Computed properties of Ce2YO3 (P-3m1)

This crystal was modelled from Ce2LaO3 (P-3m1; itself made from CeO by substitution) by replacing La by Y.

The geometry is from PBEsol (our DFT code, 420 eV cutoff) under symmetry constraints. Single-point runs followed with MS2 (GPAW). Values from the machine-learned potential SevenNet-0 and PBE (GPAW) follow a separate relaxation.

Computing times, on virtual CPUs of a shared Intel Xeon (Granite Rapids) server
Method | k-points | One run
PBEsol (our DFT code) | 11×11×4 | not given
PBE (GPAW) | 11×11×4 | 4.9 min on 4 CPUs
MS2 (GPAW) | 11×11×4 | 12 min on 6 CPUs
SevenNet-0 | n/a | under 1 s on 1 CPU
One run is the wall time to compute the 6-atom cell from scratch, at fixed geometry with those k-points, plus any analysis of its bands, orbitals and charges, which differs between methods.

The density of states is a broadened average over interpolated bands, and can be 20% or more from the value at the Fermi level itself. The orbitals' densities at the program's own Fermi level add up to more than the PBEsol density of states. Two such values in three are over 10% too low, and some by half. PBEsol: Without U the 4f levels lie too near the Fermi level.

{"space_group": "P-3m1 (No. 164)", "abc_angstrom": [3.419, 3.419, 8.529], "angles": [90, 90, 120], "sites": [["O", "1a", 0, 0, 0], ["O", "2d", 0.3333, 0.6667, 0.3517], ["Y", "1b", 0, 0, 0.5], ["Ce", "2d", 0.6667, 0.3333, 0.1678]]}

Formation energy (eV/atom): PBEsol gives −2.961, SevenNet-0 gives −2.905, PBE gives −2.855
Volume per atom (Å³): PBEsol gives 14.39, SevenNet-0 gives 15.04, PBE gives 15.01
Bulk modulus (GPa): PBEsol gives 163, SevenNet-0 gives 167
Density of states at E_F (states/eV per atom): PBEsol gives 1.04, MS2 gives 0.92, PBE gives 1.31
Shear modulus (GPa): PBEsol gives 93, SevenNet-0 gives 61
Debye temperature from elasticity (K): PBEsol gives 463, SevenNet-0 gives 380
Highest phonon at Γ (cm⁻¹): PBEsol gives 408, SevenNet-0 gives 372

It has no band gap in PBEsol, and the states at the Fermi level are mainly Ce f.

At 0 K, PBEsol finds no imaginary vibration at the zone centre.